Orthorhombic TiPtSi2 from first principles

The starting structure is that of TiSi (Pnma), with half of the Ti replaced by Pt in one ordered arrangement.

VASP relaxed the cell in LDA, with PBE PAW potentials (Si, Ti_sv, Pt), a 450 eV cutoff, Gaussian smearing of 0.1 eV. A copy was also relaxed with the machine-learned potential PET-OMat-S.

Computing times, on virtual CPUs of a shared server
Method | k-points | One run
LDA (VASP) | 9×8×5 | 95 s on 1 CPU
r2SCAN+rVV10 (VASP) | 9×8×5 | 6.7 min on 1 CPU
PET-OMat-S | n/a | under 1 s on 1 CPU
One run is the wall time to compute the 8-atom cell from scratch, at fixed geometry with those k-points, plus any analysis of its bands, orbitals and charges, which differs between methods.

A machine-learned potential finds that this structure, once disturbed, distorts and gains at least 13 meV per atom. The density of states is a broadened average over interpolated bands, and can be 20% or more from the value at the Fermi level itself.

data_TiPtSi2
_symmetry_space_group_name_H-M 'Pmma'
_symmetry_Int_Tables_number 51
_cell_length_a 6.94
_cell_length_b 3.756
_cell_length_c 4.228
_cell_angle_alpha 90
_cell_angle_beta 90
_cell_angle_gamma 90
loop_
_atom_site_label
_atom_site_fract_x
_atom_site_fract_y
_atom_site_fract_z
Si1 0.25 0 0.4939
Si2 0.75 0.5 0.0125
Ti1 0 0 0
Pt1 0 0.5 0.5

At 0 K, PET-OMat-S finds it unstable, with imaginary vibration in a supercell of 32 atoms (down to 54i cm⁻¹).

Method | Formation energy (eV/atom) | Volume per atom (Å³) | Bulk modulus (GPa) | Density of states within 0.4 eV of E_F (states/eV per atom)
LDA | −0.660 | 13.78 | n/a | 0.55
PET-OMat-S | −0.566 | 14.32 | 153 | n/a

It has no band gap in LDA, and the states at the Fermi level are mainly Ti d and Pt d.